Relaxed structures: CdMgO2

One point defect at a time was put into CdMgO2: Cd vacancy; Mg-on-Cd antisite. The perfect cell has 36 atoms. Its lattice was held, and the atoms relaxed.

A neutral Cd vacancy in CdMgO2 (P3m1), 36-atom cell, spin-polarized, relaxed in PBE (Quantum ESPRESSO):
{"group": "R3m", "cell": {"a": 10.317, "c": 17.037}, "sites": [["Cd", "3a", 0, 0, 0.1084], ["Cd", "3a", 0, 0, 0.7794], ["Cd", "18c", 0.0002, 0.3261, 0.4419], ["Mg", "9b", 0.1096, 0.5548, 0.6115], ["Mg", "9b", 0.1098, 0.2196, 0.6146], ["Mg", "9b", 0.1108, 0.2217, 0.2781], ["O", "3a", 0, 0, 0.2971], ["O", "3a", 0, 0, 0.6487], ["O", "3a", 0, 0, 0.976], ["O", "9b", 0.1063, 0.5532, 0.4944], ["O", "9b", 0.1076, 0.5538, 0.1662], ["O", "9b", 0.1104, 0.5552, 0.8282], ["O", "18c", 0.0001, 0.3331, 0.3114]]}

A neutral Mg-on-Cd antisite in CdMgO2 (P3m1), 36-atom cell, relaxed in PBE (Quantum ESPRESSO):
{"group": "R3m", "cell": {"a": 10.317, "c": 17.037}, "sites": [["Cd", "3a", 0, 0, 0.1083], ["Cd", "3a", 0, 0, 0.7731], ["Cd", "18c", 0.0028, 0.3353, 0.1094], ["Mg", "3a", 0, 0, 0.446], ["Mg", "9b", 0.1097, 0.2195, 0.2817], ["Mg", "9b", 0.1105, 0.2209, 0.6086], ["Mg", "9b", 0.1111, 0.2221, 0.9445], ["O", "3a", 0, 0, 0.3244], ["O", "3a", 0, 0, 0.6426], ["O", "3a", 0, 0, 0.9773], ["O", "9b", 0.1022, 0.2045, 0.491], ["O", "9b", 0.1102, 0.2204, 0.1653], ["O", "9b", 0.111, 0.5555, 0.4951], ["O", "18c", 0.0012, 0.3335, 0.6438]]}
